Ba3Sc2HfO9 (P-3m1)

The starting structure is a calculated one from the Alexandria database (agm004673511).

Method
r2SCAN: meta-GGA DFT (VASP), gave the structure
PBEsol: plane-wave DFT (VASP), relaxed for itself
SevenNet-0: machine-learned potential, relaxed for itself

Computing times, on virtual CPUs of a shared Intel Xeon server
Method | k-points | One run
r2SCAN (VASP) | 6×6×4 | not given
r2SCAN (GPAW) | 6×6×4 | 9.9 min on 8 CPUs
PBEsol (VASP) | 6×6×4 | not given
MVS (VASP) | 6×6×4 | not given
rSCAN (VASP) | 6×6×4 | not given
SevenNet-0 | n/a | under 1 s on 1 CPU
One run is the wall time to compute the 15-atom cell from scratch, at fixed geometry with those k-points, plus any analysis of its bands, orbitals and charges, which differs between methods.

The density of states is a broadened average over interpolated bands, and can be 20% or more from the value at the Fermi level itself. The k-mesh alone can make changes of about 3% in the density of states, so its trend here is hardly resolved.

Properties
Property | r2SCAN | PBEsol | SevenNet-0
Formation energy (eV/atom) | −3.308 | −3.118 | −3.026
Volume per atom (Å³) | 14.62 | 14.32 | 14.96
Bulk modulus (GPa) | n/a | n/a | 122
Density of states within 0.4 eV of E_F (states/eV per atom) | 0.80 | 0.80 | n/a

It has no band gap in r2SCAN, and the states at the Fermi level are mainly O p. The hybrid sX-LDA in the program VASP has no result, as it failed a test of convergence.

Stability
At 0 K, SevenNet-0 finds no imaginary vibration in a supercell of 60 atoms.

Structure
The crystal is trigonal (P-3m1). Its primitive cell in extended XYZ format, in Å:
15
Lattice="-2.9547 -5.1177 0 5.9095 0 0 0 0 7.2516" pbc="T T T"
O -1.477 -2.559 0
O 2.955 0 0
O 1.477 -2.559 0
O 4.448 -0.844 4.818
O -1.493 -4.274 2.433
O 1.462 -0.844 4.818
O 1.493 -4.274 2.433
O 2.955 -3.43 4.818
O 0 -1.688 2.433
Sc 2.955 -1.706 6.034
Sc 0 -3.412 1.217
Ba 0 0 0
Ba 2.955 -1.706 2.381
Ba 0 -3.412 4.871
Hf 0 0 3.626